Relaxed structures: FeCoPd

Films of FeCoPd with (100) faces were cut to different thicknesses. Each has the bulk's composition, and bare surfaces. The in-plane lattice was held at the bulk's, and all atoms relaxed.

The (100) surface of FeCoPd (I4mm), 4.2 Å film, spin-polarized, relaxed in PBE (VASP):
9
Lattice="9.8315 0 0 0 2.8116 0 0 0 15.8118" pbc="T T F"
Pd 4.887 1.406 6.202
Co 2.009 1.406 6.77
Fe 7.822 1.406 6.759
Pd 0.021 0 7.906
Fe 3.565 0 7.906
Co 6.304 0 7.906
Co 2.009 1.406 9.042
Fe 7.822 1.406 9.052
Pd 4.887 1.406 9.609

The (100) surface of FeCoPd (I4mm), 5.6 Å film, spin-polarized, relaxed in PBE (VASP):
12
Lattice="9.8315 0 0 0 2.8116 0 0 0 17.2177" pbc="T T F"
Pd 4.918 1.406 6.541
Co 2.213 1.406 6.799
Fe 7.59 1.406 6.758
Pd 0.002 0 7.169
Fe 3.505 0 8.203
Co 6.35 0 8.208
Co 1.435 1.406 9.01
Fe 8.421 1.406 9.014
Pd 4.918 1.406 10.049
Co 7.129 0 10.419
Fe 2.674 0 10.459
Pd 0.002 0 10.677

The (100) surface of FeCoPd (I4mm), 7.0 Å film, spin-polarized, relaxed in PBE (VASP):
15
Lattice="9.8315 0 0 0 2.8116 0 0 0 18.6236" pbc="T T F"
Co 1.847 1.406 6.517
Pd 5.021 1.406 6.455
Fe 7.906 1.406 6.882
Fe 3.185 0 7.71
Pd 0.121 0 7.821
Co 6.504 0 8.078
Co 1.895 1.406 9.312
Pd 4.645 1.406 9.312
Fe 8.199 1.406 9.312
Co 6.504 0 10.546
Pd 0.121 0 10.802
Fe 3.185 0 10.913
Fe 7.906 1.406 11.742
Co 1.847 1.406 12.107
Pd 5.021 1.406 12.169
